Crystal record: Sr3In3Ge2TaO14 (P321)

This crystal was derived from Sr3Ga3Ge2TaO14 (P321) by replacing Ga by In.

HSE06: hybrid DFT (our DFT code), gave the structure
r2SCAN: meta-GGA DFT (our DFT code), relaxed for itself
SevenNet-0+D3(BJ): machine-learned potential, relaxed for itself

Computing times, on virtual CPUs of a shared AMD EPYC server
Method | k-points | One run
HSE06 (our DFT code) | 3×3×4 | 68 s on 4 CPUs
HSE06 (VASP) | 2×2×3 | not given
r2SCAN (our DFT code) | 3×3×4 | 74 s on 1 CPU
r2SCAN-L (VASP) | 3×3×4 | not given
SCAN (VASP) | 3×3×4 | not given
DD-RSH-CAM (VASP) | 2×2×2 | not given
HSE06+BSE (VASP) | 3×3×4 | not given
SevenNet-0+D3(BJ) | n/a | under 1 s on 1 CPU
One run is the wall time to compute the 23-atom cell from scratch, at fixed geometry with those k-points, plus any analysis of its bands, orbitals and charges, which differs between methods. One run of DD-RSH-CAM (VASP) leaves out the run for its permittivity. Semilocal runs correct the energies, forces and stresses of HSE06 (VASP) for a coarse k-mesh, and a single run's time leaves them out. The time of a method with +BSE in its name includes its semilocal bands and screening, but not the run whose gap it borrows.

data_Sr3In3Ge2TaO14
_symmetry_space_group_name_H-M 'P321'
_symmetry_Int_Tables_number 150
_cell_length_a 8.605
_cell_length_b 8.605
_cell_length_c 5.35
_cell_angle_alpha 90
_cell_angle_beta 90
_cell_angle_gamma 120
loop_
_atom_site_label
_atom_site_fract_x
_atom_site_fract_y
_atom_site_fract_z
O1 0.6667 0.3333 0.2314
O2 0.2053 0.0586 0.2275
O3 0.3191 0.4746 0.3042
In1 0 0.7605 0.5
Ge1 0.3333 0.6667 0.447
Sr1 0 0.423 0
Ta1 0 0 0

At 0 K, PBEsol in our DFT code finds it unstable, with imaginary vibration at the zone centre (down to 87i cm⁻¹).

Band gap (eV): HSE06 gives 4.52, r2SCAN gives 3.42
Formation energy (eV/atom): HSE06 gives −2.295, r2SCAN gives −2.455, SevenNet-0+D3(BJ) gives −2.335
Volume per atom (Å³): HSE06 gives 14.92, r2SCAN gives 14.85, SevenNet-0+D3(BJ) gives 15.11
Bulk modulus (GPa): SevenNet-0+D3(BJ) gives 88
Harmonic-mean electron mass (m_e): HSE06 gives 0.419, r2SCAN gives 0.419
Shear modulus (GPa): SevenNet-0+D3(BJ) gives 20

In HSE06 the conduction edge is mainly In s and O s. The hybrid DD-RSH-CAM in the program VASP disagrees on the band gap, giving 6.35 eV. Excitons were added by the Bethe-Salpeter equation (HSE06+BSE, in VASP), on PBEsol bands moved rigidly to the gap of HSE06. The equation's k-mesh and limited bands can put its refractive index 5% off, or 10% near the absorption edge. HSE06's gap is often 1 to 3 eV too narrow in a wide-gap crystal, and about 1 eV in a thin film, which puts the excitons too low by as much, and an index up to 15% too high. In HSE06+BSE, the mean refractive index at 589 nm is 1.99.